Orthorhombic TaSb2VO10 from first principles

TaSb2VO10 was built from TaNb2VO10 (Amm2; itself made from Ta2O5 by substitution) by replacing Nb by Sb.

How was it computed?
VASP relaxed the cell in PBEsol, with PBE PAW potentials (O, V_sv, Sb, Ta_pv), a 520 eV cutoff, Gaussian smearing of 0.1 eV. A copy was also relaxed with the machine-learned potential CHGNet 0.3.0.

Computing times, on virtual CPUs of a shared server
Method | k-points | One run
PBEsol (VASP) | 5×6×6 | 2.5 min on 4 CPUs
CHGNet 0.3.0 | n/a | under 1 s on 1 CPU
One run is the wall time to compute the 14-atom cell from scratch, at fixed geometry with those k-points, plus any analysis of its bands, orbitals and charges, which differs between methods.

A machine-learned potential finds that this structure, once disturbed, distorts and gains at least 8 meV per atom. Spin-orbit coupling is left out of the properties listed below, though the crystal holds Sb.

Where are the atoms?
The crystal is orthorhombic (Amm2). Its primitive cell in extended XYZ format, in Å:
14
Lattice="0 0 6.9356 1.6251 -5.5613 0 5.7935 -0.0708 0" pbc="T T T"
O 7.3 -5.542 0
O 1.289 -0.978 4.967
O 1.289 -0.978 1.968
O 3.186 -0.484 0
O 1.322 -2.939 0
O 3.744 -2.843 3.468
O 5.172 -3.927 1.466
O 5.172 -3.927 5.47
O 1.291 -3.419 3.468
O 3.64 -0.325 3.468
V 5.922 -4.496 0
Sb 5.246 -3.983 3.468
Sb 2.212 -1.679 3.468
Ta 1.437 -1.091 0

What is known of its stability?
At 0 K, CHGNet 0.3.0 finds it unstable, with imaginary vibration at the zone centre (down to 53i cm⁻¹).

What does the calculation predict?
Property | Method and value
Band gap (eV) | PBEsol gives 1.27
Formation energy (eV/atom) | PBEsol gives −1.857
Volume per atom (Å³) | PBEsol gives 15.90, CHGNet 0.3.0 gives 16.62
Harmonic-mean electron mass (m_e) | PBEsol gives 0.477

In PBEsol the gap is indirect; the valence edge is mainly O p. Local-orbital PBEsol in the program CP2K disagrees on the band gap, giving 0.90 eV.